Relaxed structures: EuMg2Ge2

In EuMg2Ge2, a fraction x of the Ge atoms was replaced by Si. Every composition used one cell of 10 atoms with 4 of these sites, and the atoms and the lattice relaxed.

EuMg2Ge2 (Fmmm), spin-polarized, relaxed in PBEsol (VASP):
{"group": "Fmmm", "cell": {"a": 6.139, "b": 6.147, "c": 11.529}, "sites": [["Eu", "4a", 0, 0, 0], ["Ge", "8i", 0, 0, 0.3917], ["Mg", "8f", 0.25, 0.25, 0.25]]}

EuMg2Ge2 (Fmmm), spin-polarized, relaxed in r2SCAN (VASP):
{"group": "Fmmm", "cell": {"a": 6.235, "b": 6.237, "c": 11.439}, "sites": [["Eu", "4a", 0, 0, 0], ["Ge", "8i", 0, 0, 0.3896], ["Mg", "8f", 0.25, 0.25, 0.25]]}

Eu2Mg4SiGe3 (Amm2), spin-polarized, relaxed in r2SCAN (VASP):
{"group": "Amm2", "cell": {"a": 6.222, "b": 6.22, "c": 11.369}, "sites": [["Eu", "2a", 0, 0, 0.0002], ["Eu", "2b", 0.5, 0, 0.5004], ["Ge", "2a", 0, 0, 0.3893], ["Ge", "2a", 0, 0, 0.6109], ["Ge", "2b", 0.5, 0, 0.8926], ["Mg", "8f", 0.2519, 0.2488, 0.2495], ["Si", "2b", 0.5, 0, 0.1086]]}

EuMg2Si2 (Fmmm), spin-polarized, relaxed in PBEsol (VASP):
{"group": "Fmmm", "cell": {"a": 6.069, "b": 6.073, "c": 11.274}, "sites": [["Eu", "4a", 0, 0, 0], ["Mg", "8f", 0.25, 0.25, 0.25], ["Si", "8i", 0, 0, 0.3953]]}

EuMg2Si2 (started in Fmmm), spin-polarized, relaxed in r2SCAN (VASP):
{"group": "I4/mmm", "cell": {"a": 4.368, "c": 11.195}, "sites": [["Eu", "2a", 0, 0, 0], ["Mg", "4d", 0, 0.5, 0.25], ["Si", "4e", 0, 0, 0.3935]]}
